Relaxed structures: Ba4Co4SiGe3

Biaxial strain was applied to Ba4Co4SiGe3 in the (001) plane. Positive strain is tensile. The atoms and the rest of the lattice relaxed, so that the only stress is the imposed one.

Ba4Co4SiGe3 (I4mm), relaxed in r2SCAN (VASP):
{"group": "I4mm", "cell": {"a": 5.65, "c": 20.265}, "sites": [["Ba", "2a", 0, 0, 0.1071], ["Ba", "2a", 0, 0, 0.6068], ["Ba", "4b", 0, 0.5, 0.3929], ["Co", "8c", 0.2471, 0.2471, 0.7511], ["Ge", "2a", 0, 0, 0.3082], ["Ge", "4b", 0, 0.5, 0.1921], ["Si", "2a", 0, 0, 0.8037]]}

Ba4Co4SiGe3 (I4mm), relaxed in N12 (VASP):
{"group": "I4mm", "cell": {"a": 5.635, "c": 19.34}, "sites": [["Ba", "2a", 0, 0, 0.1051], ["Ba", "2a", 0, 0, 0.6052], ["Ba", "4b", 0, 0.5, 0.3942], ["Co", "8c", 0.2478, 0.2478, 0.7512], ["Ge", "2a", 0, 0, 0.311], ["Ge", "4b", 0, 0.5, 0.1896], ["Si", "2a", 0, 0, 0.8061]]}

Ba4Co4SiGe3 (I4mm), -1% biaxial strain in the (001) plane, relaxed in r2SCAN (VASP):
{"group": "I4mm", "cell": {"a": 5.593, "c": 20.436}, "sites": [["Ba", "2a", 0, 0, 0.1061], ["Ba", "2a", 0, 0, 0.6062], ["Ba", "4b", 0, 0.5, 0.3936], ["Co", "8c", 0.2475, 0.2475, 0.2511], ["Ge", "2a", 0, 0, 0.8086], ["Ge", "4b", 0, 0.5, 0.1918], ["Si", "2a", 0, 0, 0.304]]}

Ba4Co4SiGe3 (I4mm), -1% biaxial strain in the (001) plane, relaxed in PBEsol (VASP):
{"group": "I4mm", "cell": {"a": 5.554, "c": 19.712}, "sites": [["Ba", "2a", 0, 0, 0.1036], ["Ba", "2a", 0, 0, 0.6035], ["Ba", "4b", 0, 0.5, 0.3961], ["Co", "8c", 0.2479, 0.2479, 0.2511], ["Ge", "2a", 0, 0, 0.8118], ["Ge", "4b", 0, 0.5, 0.1889], ["Si", "2a", 0, 0, 0.3067]]}

Ba4Co4SiGe3 (I4mm), -1% biaxial strain in the (001) plane, relaxed in N12 (VASP):
{"group": "I4mm", "cell": {"a": 5.579, "c": 19.545}, "sites": [["Ba", "2a", 0, 0, 0.1046], ["Ba", "2a", 0, 0, 0.6045], ["Ba", "4b", 0, 0.5, 0.3947], ["Co", "8c", 0.2481, 0.2481, 0.2512], ["Ge", "2a", 0, 0, 0.8113], ["Ge", "4b", 0, 0.5, 0.1895], ["Si", "2a", 0, 0, 0.3063]]}

Ba4Co4SiGe3 (I4mm), -0.5% biaxial strain in the (001) plane, relaxed in r2SCAN (VASP):
{"group": "I4mm", "cell": {"a": 5.622, "c": 20.348}, "sites": [["Ba", "2a", 0, 0, 0.1067], ["Ba", "2a", 0, 0, 0.6065], ["Ba", "4b", 0, 0.5, 0.3932], ["Co", "8c", 0.2473, 0.2473, 0.7511], ["Ge", "2a", 0, 0, 0.3084], ["Ge", "4b", 0, 0.5, 0.1919], ["Si", "2a", 0, 0, 0.8038]]}

Ba4Co4SiGe3 (I4mm), -0.5% biaxial strain in the (001) plane, relaxed in PBEsol (VASP):
{"group": "I4mm", "cell": {"a": 5.582, "c": 19.61}, "sites": [["Ba", "2a", 0, 0, 0.1041], ["Ba", "2a", 0, 0, 0.604], ["Ba", "4b", 0, 0.5, 0.3957], ["Co", "8c", 0.2478, 0.2478, 0.2511], ["Ge", "2a", 0, 0, 0.8116], ["Ge", "4b", 0, 0.5, 0.189], ["Si", "2a", 0, 0, 0.3065]]}

Ba4Co4SiGe3 (I4mm), -0.5% biaxial strain in the (001) plane, relaxed in N12 (VASP):
{"group": "I4mm", "cell": {"a": 5.607, "c": 19.439}, "sites": [["Ba", "2a", 0, 0, 0.1048], ["Ba", "2a", 0, 0, 0.6049], ["Ba", "4b", 0, 0.5, 0.3945], ["Co", "8c", 0.248, 0.248, 0.7512], ["Ge", "2a", 0, 0, 0.3112], ["Ge", "4b", 0, 0.5, 0.1895], ["Si", "2a", 0, 0, 0.8061]]}

Ba4Co4SiGe3 (I4mm), +0.5% biaxial strain in the (001) plane, relaxed in r2SCAN (VASP):
{"group": "I4mm", "cell": {"a": 5.678, "c": 20.181}, "sites": [["Ba", "2a", 0, 0, 0.1071], ["Ba", "2a", 0, 0, 0.6075], ["Ba", "4b", 0, 0.5, 0.3926], ["Co", "8c", 0.247, 0.247, 0.2511], ["Ge", "2a", 0, 0, 0.808], ["Ge", "4b", 0, 0.5, 0.1922], ["Si", "2a", 0, 0, 0.3036]]}

Ba4Co4SiGe3 (I4mm), +0.5% biaxial strain in the (001) plane, relaxed in PBEsol (VASP):
{"group": "I4mm", "cell": {"a": 5.638, "c": 19.393}, "sites": [["Ba", "2a", 0, 0, 0.1046], ["Ba", "2a", 0, 0, 0.6048], ["Ba", "4b", 0, 0.5, 0.3951], ["Co", "8c", 0.2475, 0.2475, 0.2511], ["Ge", "2a", 0, 0, 0.8113], ["Ge", "4b", 0, 0.5, 0.1892], ["Si", "2a", 0, 0, 0.3063]]}

Ba4Co4SiGe3 (I4mm), +0.5% biaxial strain in the (001) plane, relaxed in N12 (VASP):
{"group": "I4mm", "cell": {"a": 5.663, "c": 19.247}, "sites": [["Ba", "2a", 0, 0, 0.1055], ["Ba", "2a", 0, 0, 0.6055], ["Ba", "4b", 0, 0.5, 0.394], ["Co", "8c", 0.2477, 0.2477, 0.7512], ["Ge", "2a", 0, 0, 0.3109], ["Ge", "4b", 0, 0.5, 0.1897], ["Si", "2a", 0, 0, 0.806]]}

Ba4Co4SiGe3 (I4mm), +1% biaxial strain in the (001) plane, relaxed in r2SCAN (VASP):
{"group": "I4mm", "cell": {"a": 5.706, "c": 20.094}, "sites": [["Ba", "2a", 0, 0, 0.1078], ["Ba", "2a", 0, 0, 0.6074], ["Ba", "4b", 0, 0.5, 0.3923], ["Co", "8c", 0.2468, 0.2468, 0.7511], ["Ge", "2a", 0, 0, 0.3079], ["Ge", "4b", 0, 0.5, 0.1923], ["Si", "2a", 0, 0, 0.8035]]}

Ba4Co4SiGe3 (I4mm), +1% biaxial strain in the (001) plane, relaxed in PBEsol (VASP):
{"group": "I4mm", "cell": {"a": 5.666, "c": 19.288}, "sites": [["Ba", "2a", 0, 0, 0.1051], ["Ba", "2a", 0, 0, 0.6048], ["Ba", "4b", 0, 0.5, 0.3949], ["Co", "8c", 0.2474, 0.2474, 0.7511], ["Ge", "2a", 0, 0, 0.3112], ["Ge", "4b", 0, 0.5, 0.1892], ["Si", "2a", 0, 0, 0.8063]]}

Ba4Co4SiGe3 (I4mm), +1% biaxial strain in the (001) plane, relaxed in N12 (VASP):
{"group": "I4mm", "cell": {"a": 5.692, "c": 19.146}, "sites": [["Ba", "2a", 0, 0, 0.1059], ["Ba", "2a", 0, 0, 0.6057], ["Ba", "4b", 0, 0.5, 0.3937], ["Co", "8c", 0.2476, 0.2476, 0.7512], ["Ge", "2a", 0, 0, 0.3107], ["Ge", "4b", 0, 0.5, 0.1898], ["Si", "2a", 0, 0, 0.8059]]}

Ba4Co4SiGe3 (I4mm), +1% biaxial strain in the (001) plane, other dimensions held, relaxed in r2SCAN (VASP):
{"group": "I4mm", "cell": {"a": 5.706, "c": 20.269}, "sites": [["Ba", "2a", 0, 0, 0.1088], ["Ba", "2a", 0, 0, 0.6083], ["Ba", "4b", 0, 0.5, 0.3914], ["Co", "8c", 0.2468, 0.2468, 0.751], ["Ge", "2a", 0, 0, 0.3074], ["Ge", "4b", 0, 0.5, 0.1927], ["Si", "2a", 0, 0, 0.8031]]}

Ba4Co4SiGe3 (I4mm), +1% biaxial strain in the (001) plane, other dimensions held, relaxed in PBEsol (VASP):
{"group": "I4mm", "cell": {"a": 5.666, "c": 19.504}, "sites": [["Ba", "2a", 0, 0, 0.1062], ["Ba", "2a", 0, 0, 0.606], ["Ba", "4b", 0, 0.5, 0.3937], ["Co", "8c", 0.2473, 0.2473, 0.7511], ["Ge", "2a", 0, 0, 0.3105], ["Ge", "4b", 0, 0.5, 0.1899], ["Si", "2a", 0, 0, 0.8057]]}

Ba4Co4SiGe3 (I4mm), +1% biaxial strain in the (001) plane, other dimensions held, relaxed in N12 (VASP):
{"group": "I4mm", "cell": {"a": 5.692, "c": 19.342}, "sites": [["Ba", "2a", 0, 0, 0.1071], ["Ba", "2a", 0, 0, 0.6067], ["Ba", "4b", 0, 0.5, 0.3926], ["Co", "8c", 0.2475, 0.2475, 0.7512], ["Ge", "2a", 0, 0, 0.3102], ["Ge", "4b", 0, 0.5, 0.1903], ["Si", "2a", 0, 0, 0.8054]]}
